Relaxed structures: NbWS4

The amount of Cl in strained NbWS4 was varied, by putting it in place of one S atom (next to 3 W) in cells of 24 and 6 atoms. In each cell the atoms and the lattice normal to the strained plane relaxed.

NbWS4 (P-6m2), under +3% of biaxial strain in the (0001) plane, relaxed in PBE+D3(BJ):
{"group": "P-6m2", "cell": {"a": 3.324, "c": 11.929}, "sites": [["Nb", "1a", 0, 0, 0], ["S", "2g", 0, 0, 0.373], ["S", "2h", "1/3", "2/3", 0.1307], ["W", "1d", "1/3", "2/3", 0.5]]}

Cl substituting for S (next to 3 W) in NbWS4 (P-6m2), under +3% of biaxial strain in the (0001) plane, 6.25% Cl, relaxed in PBE+D3(BJ):
{"group": "P3m1", "cell": {"a": 6.648, "c": 11.813}, "sites": [["Cl", "1b", "1/3", "2/3", 0.3659], ["Nb", "1b", "1/3", "2/3", 0.0001], ["Nb", "3d", 0.3319, 0.1659, 0], ["S", "1a", 0, 0, 0.1324], ["S", "1a", 0, 0, 0.8679], ["S", "1b", "1/3", "2/3", 0.6248], ["S", "3d", 0.3322, 0.1661, 0.3718], ["S", "3d", 0.3373, 0.1687, 0.6302], ["S", "3d", 0.5001, 0.0002, 0.8688], ["S", "3d", 0.5003, 0.0005, 0.1317], ["W", "1a", 0, 0, 0.5017], ["W", "3d", 0.5027, 0.0054, 0.5]]}

Cl substituting for S (next to 3 W) in NbWS4 (P-6m2), under +3% of biaxial strain in the (0001) plane, 25% Cl, relaxed in PBE+D3(BJ):
6
Lattice="-1.662 -2.8786 0 3.3239 0 0 0 0 11.9276" pbc="T T T"
S 1.662 -0.96 1.543
Cl 0 0 4.346
W 1.662 -0.96 6.062
S 0 0 7.524
S 1.662 -0.96 10.357
Nb 0 0 11.915
